Relaxed structures: PtAg

Films of PtAg with (010) faces were cut to different thicknesses. Each has the bulk's composition, and bare surfaces. Indices refer to the conventional cell of the ordered crystal (Pmmn). The in-plane lattice was held at the bulk's, and all atoms relaxed.

The (010) surface of PtAg (Pmmn), 4.7 Å film, relaxed in PBEsol:
4
Lattice="4.8166 0 0 0 2.7873 0 0 0 15.3507" pbc="T T F"
Ag 2.758 0 6.403
Pt 0.367 1.394 6.613
Pt 4.449 0 8.738
Ag 2.059 1.394 8.948

The (010) surface of PtAg (Pmmn), 4.7 Å film, relaxed in r2SCAN:
4
Lattice="4.8702 0 0 0 2.8041 0 0 0 15.3507" pbc="T T F"
Ag 2.782 0 6.369
Pt 0.367 1.402 6.616
Pt 4.503 0 8.734
Ag 2.089 1.402 8.982

The (010) surface of PtAg (Pmmn), 7.1 Å film, relaxed in PBEsol:
6
Lattice="4.8166 0 0 0 2.7873 0 0 0 17.7014" pbc="T T F"
Ag 2.621 0 6.376
Pt 0.201 1.394 6.638
Pt 4.519 0 8.851
Ag 2.125 1.394 8.851
Pt 0.201 1.394 11.064
Ag 2.621 0 11.325

The (010) surface of PtAg (Pmmn), 7.1 Å film, relaxed in r2SCAN:
6
Lattice="4.8702 0 0 0 2.8041 0 0 0 17.7014" pbc="T T F"
Ag 2.625 0 6.322
Pt 0.179 1.402 6.624
Pt 4.619 0 8.851
Ag 2.198 1.402 8.851
Pt 0.179 1.402 11.077
Ag 2.625 0 11.38

The (010) surface of PtAg (Pmmn), 9.4 Å film, relaxed in PBEsol:
8
Lattice="4.8166 0 0 0 2.7873 0 0 0 20.0521" pbc="T T F"
Ag 3.332 0 6.389
Pt 0.908 1.394 6.691
Ag 2.759 1.394 8.826
Pt 0.329 0 8.919
Pt 4.488 1.394 11.133
Ag 2.058 0 11.226
Pt 3.908 0 13.361
Ag 1.484 1.394 13.663

The (010) surface of PtAg (Pmmn), 9.4 Å film, relaxed in r2SCAN:
8
Lattice="4.8702 0 0 0 2.8041 0 0 0 20.0521" pbc="T T F"
Ag 3.326 0 6.322
Pt 0.875 1.402 6.675
Ag 2.782 1.402 8.802
Pt 0.324 0 8.918
Pt 4.546 1.402 11.134
Ag 2.088 0 11.25
Pt 3.995 0 13.377
Ag 1.544 1.402 13.731

The (010) surface of PtAg (Pmmn), 11.8 Å film, relaxed in PBEsol:
10
Lattice="4.8166 0 0 0 2.7873 0 0 0 22.4028" pbc="T T F"
Ag 2.884 0 6.374
Pt 0.46 1.394 6.701
Ag 2.331 1.394 8.815
Pt 4.705 0 8.932
Ag 1.779 0 11.201
Pt 4.199 1.394 11.201
Pt 4.705 0 13.471
Ag 2.331 1.394 13.588
Pt 0.46 1.394 15.702
Ag 2.884 0 16.029

The (010) surface of PtAg (Pmmn), 11.8 Å film, relaxed in r2SCAN:
10
Lattice="4.8702 0 0 0 2.8041 0 0 0 22.4028" pbc="T T F"
Ag 2.841 0 6.264
Pt 0.39 1.402 6.66
Ag 2.368 1.402 8.751
Pt 4.77 0 8.921
Ag 1.927 0 11.201
Pt 4.371 1.402 11.201
Pt 4.77 0 13.482
Ag 2.368 1.402 13.652
Pt 0.39 1.402 15.743
Ag 2.841 0 16.138
